Relaxed structures: LuTaO4

The crystal structure of LuTaO4 was changed from Pc to C2/c or P2/c. The composition was held, and the atoms and the lattice relaxed within each structure's symmetry.

LuTaO4 (Pc), relaxed in PBE (VASP):
{"group": "Pc", "cell": {"a": 5.188, "b": 5.109, "c": 5.59, "beta": 95.07}, "sites": [["Lu", "2a", 0.2782, 0.2261, 0.7137], ["O", "2a", 0.0428, 0.0474, 0.4004], ["O", "2a", 0.4449, 0.4335, 0.4045], ["O", "2a", 0.5686, 0.0435, 0.0549], ["O", "2a", 0.9152, 0.4735, 0.6258], ["Ta", "2a", 0.7503, 0.2631, 0.3007]]}
